Trigonal MnZnTe2 from first principles

The starting structure is that of MnTe (P6_3/mmc), with 1/2 of the Mn replaced by Zn in one ordered arrangement.

PBEsol: plane-wave DFT (GPAW), gave the structure
MACE-MPA-0: machine-learned potential, relaxed for itself

Computing times, on virtual CPUs of a shared server
Method | k-points | One run
PBEsol (GPAW) | 11×11×6 | 2 min on 8 CPUs
MACE-MPA-0 | n/a | under 1 s on 1 CPU
One run is the wall time to compute the 4-atom cell from scratch, at fixed geometry with those k-points, plus any analysis of its bands, orbitals and charges, which differs between methods.

The density of states is a broadened average over interpolated bands, and can be 20% or more from the value at the Fermi level itself. The formation energy's elemental references include antiferromagnetic fcc Mn. The Fermi velocity is from interpolated bands, which at times puts it 10 to 20% too low. The spins were started parallel, and another order may lie lower.

The crystal is trigonal, P-3m1 (No. 164), with a = 4.025 Å, c = 6.434 Å. Its sites are Mn 1b (0, 0, 1/2); Zn 1a (0, 0, 0); Te 2d (1/3, 2/3, 0.254).

At 0 K, MACE-MPA-0 finds no imaginary vibration in a supercell of 32 atoms. In PBEsol another structure, of space group P-4m2, lies 93 meV/atom lower.

Formation energy (eV/atom): PBEsol gives −0.028, MACE-MPA-0 gives −0.173
Spin moment per atom (μB): PBEsol gives 1.11
Volume per atom (Å³): PBEsol gives 22.57, MACE-MPA-0 gives 24.55
Bulk modulus (GPa): MACE-MPA-0 gives 48
Density of states at E_F (states/eV per atom): PBEsol gives 0.58
Mean Fermi velocity (10⁵ m/s): PBEsol gives 4.2

It has no band gap in PBEsol, and the states at the Fermi level are mainly Mn d and Te p.

A sample of this composition has been made, with a cell that fits F-43m (Hatt et al., 2024).